TiW3S5Te3 (P3m1)

TiW3S5Te3 was derived from ZrMo3S5Te3 (P3m1; itself made from MoS2 by substitution) by replacing Zr by Ti, then replacing Mo by W.

Structure relaxed by r2SCAN+D3(BJ) in our DFT code. Relaxed separately: the hybrid HSE06+D3(BJ) (our DFT code) and rVV10 (our DFT code).

Computing times, on virtual CPUs of a shared AMD EPYC server
Method | k-points | One run
r2SCAN+D3(BJ) (our DFT code) | 11×11×1 | 60 s on 1 CPU
rVV10 (our DFT code) | 11×11×1 | 31 s on 1 CPU
SCAN (VASP) | 11×11×1 | not given
HSE06+D3(BJ) (our DFT code) | 10×10×1 | 1.8 min on 4 CPUs
One run is the wall time to compute the 12-atom cell from scratch, at fixed geometry with those k-points, plus any analysis of its bands, orbitals and charges, which differs between methods.

The formation energy's elemental references include the S8 molecule. HSE06+D3(BJ) (our DFT code): In tests on layered crystals, this functional made a layer's own lattice about 1% too small, and put the layers about 3% too close. HSE06+D3(BJ) tends to make a metal's bands too wide and its moments too large, so a GGA is often nearer to measurement. The density of states is a broadened average over interpolated bands, and can be 20% or more from the value at the Fermi level itself.

data_TiW3S5Te3
_symmetry_space_group_name_H-M 'P3m1'
_symmetry_Int_Tables_number 156
_cell_length_a 3.325
_cell_length_b 3.325
_cell_length_c 25.964
_cell_angle_alpha 90
_cell_angle_beta 90
_cell_angle_gamma 120
loop_
_atom_site_label
_atom_site_fract_x
_atom_site_fract_y
_atom_site_fract_z
S1 0.6667 0.3333 0.3067
S2 0.3333 0.6667 0.1903
S3 0.3333 0.6667 0.0739
S4 0.6667 0.3333 0.8147
S5 0.3333 0.6667 0.5606
Ti1 0.3333 0.6667 0.8682
W1 0.6667 0.3333 0.1321
W2 0.3333 0.6667 0.3632
W3 0.6667 0.3333 0.6175
Te1 0.6667 0.3333 0.4368
Te2 0.3333 0.6667 0.691
Te3 0.6667 0.3333 0.945

Property | r2SCAN+D3(BJ) | HSE06+D3(BJ) | rVV10
Formation energy (eV/atom) | −0.722 | −0.746 | −0.614
Volume per atom (Å³) | 20.72 | 19.16 | 21.52
Bulk modulus (GPa) | n/a | 66 | 49
Density of states within 0.4 eV of E_F (states/eV per atom) | 0.24 | 0.17 | 0.30

It has no band gap in r2SCAN+D3(BJ). It has none in HSE06+D3(BJ) either.

At 0 K, r2SCAN+D3(BJ) finds no imaginary vibration at the zone centre.